Relaxed structures: K2AgAs

The amount of Mn in K2AgAs was varied, by putting it in place of one Ag atom in cells of 32 and 16 atoms. In each cell the atoms and the lattice relaxed.

K2AgAs (Cmcm), relaxed in r2SCAN (VASP):
{"group": "Cmcm", "cell": {"a": 9.994, "b": 7.912, "c": 6.015}, "sites": [["Ag", "4b", 0, 0.5, 0], ["As", "4c", 0, 0.2413, 0.75], ["K", "8g", 0.171, 0.1429, 0.25]]}

Mn substituting for Ag in K2AgAs (Cmcm), 12.5% Mn, spin-polarized, relaxed in r2SCAN (VASP):
{"group": "C2/m", "cell": {"a": 11.971, "b": 20.06, "c": 9.908, "beta": 126.71}, "sites": [["Ag", "2c", 0, 0, 0.5], ["Ag", "4e", 0.25, 0.25, 0], ["Ag", "4g", 0, 0.2517, 0], ["Ag", "4i", 0.2498, 0, 0.4889], ["As", "4i", 0.0059, 0.5, 0.7506], ["As", "4i", 0.007, 0, 0.7603], ["As", "8j", 0.2469, 0.2484, 0.7417], ["K", "8j", 0.0528, 0.3341, 0.358], ["K", "8j", 0.054, 0.1638, 0.3576], ["K", "8j", 0.1928, 0.0871, 0.138], ["K", "8j", 0.1949, 0.4155, 0.1445], ["Mn", "2d", 0, 0.5, 0.5]]}

Mn substituting for Ag in K2AgAs (Cmcm), 12.5% Mn, spin-polarized, relaxed in PBEsol (VASP):
{"group": "C2/m", "cell": {"a": 11.852, "b": 19.965, "c": 9.803, "beta": 126.78}, "sites": [["Ag", "2d", 0, 0.5, 0.5], ["Ag", "4e", 0.25, 0.25, 0], ["Ag", "4g", 0, 0.2482, 0], ["Ag", "4i", 0.2495, 0, 0.5112], ["As", "4i", 0.007, 0.5, 0.761], ["As", "4i", 0.007, 0, 0.7509], ["As", "8j", 0.2463, 0.2516, 0.7406], ["K", "8j", 0.0525, 0.1652, 0.3579], ["K", "8j", 0.0533, 0.3364, 0.3565], ["K", "8j", 0.1939, 0.4125, 0.1395], ["K", "8j", 0.1952, 0.0849, 0.1455], ["Mn", "2c", 0, 0, 0.5]]}

Mn substituting for Ag in K2AgAs (Cmcm), 25% Mn, spin-polarized, relaxed in r2SCAN (VASP):
{"group": "C2/m", "cell": {"a": 14.233, "b": 10.065, "c": 7.965, "beta": 123.06}, "sites": [["Ag", "2c", 0, 0, 0.5], ["Ag", "4i", 0.244, 0.5, 0.2553], ["As", "4i", 0.1202, 0.5, 0.8695], ["As", "4i", 0.1244, 0, 0.3646], ["K", "8j", 0.1248, 0.1684, 0.98], ["K", "8j", 0.1278, 0.3268, 0.4912], ["Mn", "2b", 0, 0.5, 0]]}

Mn substituting for Ag in K2AgAs (Cmcm), 25% Mn, spin-polarized, relaxed in PBEsol (VASP):
{"group": "C2/m", "cell": {"a": 14.086, "b": 10.016, "c": 7.871, "beta": 123.13}, "sites": [["Ag", "2c", 0, 0, 0.5], ["Ag", "4i", 0.2439, 0.5, 0.2544], ["As", "4i", 0.1193, 0.5, 0.8679], ["As", "4i", 0.1247, 0, 0.364], ["K", "8j", 0.125, 0.1697, 0.9809], ["K", "8j", 0.1271, 0.3264, 0.4876], ["Mn", "2b", 0, 0.5, 0]]}
